Orthorhombic Y2PdPtAu2Ag2 from first principles

This crystal was built from YPdAuAg (I-4m2) by replacing 50% of the Pd by Pt in an ordered pattern.

Method
We optimised the atoms and lattice with plane-wave PBEsol, keeping the symmetry. For comparison we relaxed it with the hybrid HSE06, the machine-learned potential MACE-MPA-0 and r2SCAN.

Computing times, on virtual CPUs of a shared Intel Xeon server
Method | k-points | One run
PBEsol | 7×7×6 | 2.1 min on 1 CPU
r2SCAN | 7×7×6 | 2.4 min on 1 CPU
HISS | 6×6×5 | 2.5 min on 6 CPUs
HSE06 | 6×6×5 | 2.9 min on 6 CPUs
MACE-MPA-0 | n/a | under 1 s on 1 CPU
PBEsol+DMFT (w2dynamics) | 8×8×6 | not given
One run is the wall time to compute the 8-atom cell from scratch, at fixed geometry with those k-points, plus any analysis of its bands, orbitals and charges, which differs between methods. DMFT's k-points and times are for primitive cells, which can have fewer atoms, and one run covers its bands and all the iterations of its loop.

HSE06 tends to make a metal's bands too wide and its moments too large, so a GGA is often nearer to measurement. The density of states is a broadened average over interpolated bands, and can be 20% or more from the value at the Fermi level itself.

Structure
{"space_group": "C222 (No. 21)", "abc_angstrom": [5.85, 8.473, 5.856], "angles": [90, 90, 90], "sites": [["Y", "4k", 0.25, 0.75, 0.247], ["Pt", "2b", 0, 0.5, 0], ["Pd", "2d", 0, 0, 0.5], ["Ag", "4k", 0.25, 0.25, 0.2529], ["Au", "2a", 0, 0, 0], ["Au", "2c", 0, 0.5, 0.5]]}

Stability
At 0 K, PBEsol finds no imaginary vibration at the zone centre, though MACE-MPA-0 finds a vibration that is very soft or unstable.

Properties
Property | PBEsol | HSE06 | MACE-MPA-0 | r2SCAN
Formation energy (eV/atom) | −0.638 | −0.692 | −0.644 | −0.660
Volume per atom (Å³) | 18.14 | 18.78 | 19.50 | 18.73
Bulk modulus (GPa) | 131 | n/a | n/a | 117
Density of states within 0.4 eV of E_F (states/eV per atom) | 0.38 | 0.33 | n/a | 0.42
Shear modulus (GPa) | 46 | n/a | n/a | 34
Debye temperature from elasticity (K) | 244 | n/a | n/a | 213

It has no band gap in PBEsol. It has none in HISS or HSE06 either. Dynamical mean-field theory (PBEsol+DMFT in w2dynamics; U = 5.1 eV and J = 0.7 eV on Pd d) describes the paramagnet at 600 K. Such results depend on U and J. The paramagnet is a Fermi liquid. It has a mass enhancement of 1.0 and no large unscreened d moment.